Relaxed structures: Hf2CoNiSi2Ge2

The Si and Ge atoms of Hf2CoNiSi2Ge2 were arranged in different patterns on the sites that they share. All patterns used one cell of 16 atoms with 8 of these sites, and the atoms and the lattice relaxed.

Hf2CoNiSi2Ge2 (Pm), Pm order with 75% unlike pairs, relaxed in r2SCAN:
{"group": "Pm", "cell": {"a": 5.535, "b": 3.784, "c": 6.233, "beta": 115.36}, "sites": [["Co", "1a", 0.3173, 0, 0.1135], ["Ge", "1a", 0.3799, 0, 0.755], ["Ge", "1b", 0.6173, 0.5, 0.2488], ["Hf", "1a", 0.803, 0, 0.5954], ["Hf", "1b", 0.1968, 0.5, 0.4059], ["Ni", "1b", 0.6769, 0.5, 0.8815], ["Si", "1a", 0.8988, 0, 0.0884], ["Si", "1b", 0.1099, 0.5, 0.9116]]}

Hf2CoNiSi2Ge2 (Pm), Pm order with 75% unlike pairs, relaxed in PBEsol:
{"group": "Pm", "cell": {"a": 5.463, "b": 3.784, "c": 6.181, "beta": 114.82}, "sites": [["Co", "1a", 0.3178, 0, 0.1164], ["Ge", "1a", 0.3767, 0, 0.7528], ["Ge", "1b", 0.6212, 0.5, 0.2504], ["Hf", "1a", 0.8021, 0, 0.5952], ["Hf", "1b", 0.1995, 0.5, 0.4062], ["Ni", "1b", 0.6754, 0.5, 0.8778], ["Si", "1a", 0.893, 0, 0.0936], ["Si", "1b", 0.1143, 0.5, 0.9076]]}

Hf2CoNiSi2Ge2 (P1), P1 order with 50% unlike pairs, relaxed in PBEsol:
16
Lattice="6.1167 0.0107 -1.3464 -1.191 3.8281 5.1109 -1.1968 -3.8777 5.1472" pbc="T T T"
Ge 4.115 -0.06 0.892
Ge 0.447 0.006 1.01
Si 4.539 1.933 2.565
Ge 4.535 -1.942 2.83
Si 0.759 -1.891 2.907
Si 0.77 1.87 2.909
Hf 2.65 0.001 3.26
Co -0.276 -0.006 4.037
Ni 4.045 1.887 4.853
Ni 3.937 -1.952 5.131
Hf 1.065 -1.938 5.637
Hf 1.005 1.881 5.586
Ge 2.905 0.032 5.989
Si -0.724 -0.044 6.426
Hf 1.431 -0.048 8.374
Co -1.372 -0.038 8.888

Hf2CoNiSi2Ge2 (Pm), Pm order with 50% unlike pairs, relaxed in r2SCAN:
{"group": "Pm", "cell": {"a": 5.266, "b": 3.861, "c": 6.251, "beta": 114.31}, "sites": [["Co", "1a", 0.3315, 0, 0.1192], ["Ge", "1a", 0.3838, 0, 0.7401], ["Ge", "1b", 0.1261, 0.5, 0.8893], ["Hf", "1a", 0.7997, 0, 0.5798], ["Hf", "1b", 0.2031, 0.5, 0.3977], ["Ni", "1b", 0.6836, 0.5, 0.8971], ["Si", "1a", 0.8514, 0, 0.1279], ["Si", "1b", 0.6209, 0.5, 0.249]]}

Hf2CoNiSi2Ge2 (Pm), Pm order with 50% unlike pairs, relaxed in PBEsol:
{"group": "Pm", "cell": {"a": 5.264, "b": 3.851, "c": 6.195, "beta": 114.26}, "sites": [["Co", "1a", 0.3292, 0, 0.1224], ["Ge", "1a", 0.381, 0, 0.7414], ["Ge", "1b", 0.1249, 0.5, 0.889], ["Hf", "1a", 0.798, 0, 0.5813], ["Hf", "1b", 0.2046, 0.5, 0.4], ["Ni", "1b", 0.6796, 0.5, 0.8918], ["Si", "1a", 0.8604, 0, 0.1248], ["Si", "1b", 0.6224, 0.5, 0.2492]]}

Hf2CoNiSi2Ge2 (P1), P1 order with 38% unlike pairs, relaxed in r2SCAN:
16
Lattice="6.1338 0.0073 -1.3597 -1.1965 3.8631 5.1553 -1.2064 -3.8696 5.1652" pbc="T T T"
Ge 0.418 0.006 0.907
Ge 4.127 -0.04 0.897
Si 4.547 1.975 2.544
Ge 4.498 -1.949 2.771
Si 0.744 1.867 2.929
Ge 0.832 -1.839 2.953
Hf 2.709 0.073 3.347
Co -0.346 0.044 4.117
Ni 4.032 1.908 4.907
Ni 3.925 -1.938 5.12
Hf 1.042 1.869 5.625
Hf 1.072 -1.888 5.727
Si 2.983 0.023 6.049
Si -0.777 -0.032 6.485
Hf 1.44 -0.064 8.41
Co -1.4 -0.009 8.901

Hf2CoNiSi2Ge2 (P1), P1 order with 38% unlike pairs, relaxed in PBEsol:
16
Lattice="6.0981 0.0018 -1.3666 -1.2011 3.8664 5.1446 -1.2077 -3.8506 5.1386" pbc="T T T"
Ge 0.422 0.008 0.92
Ge 4.09 -0.018 0.886
Si 4.524 1.974 2.594
Ge 4.454 -1.945 2.71
Ge 0.835 -1.833 2.933
Si 0.735 1.865 2.908
Hf 2.689 0.08 3.328
Co -0.329 0.046 4.08
Ni 3.963 1.924 4.929
Ni 3.885 -1.92 5.048
Hf 1.032 1.88 5.603
Hf 1.049 -1.87 5.684
Si 2.944 0.018 6.025
Si -0.792 -0.014 6.425
Hf 1.41 -0.054 8.378
Co -1.395 0 8.88
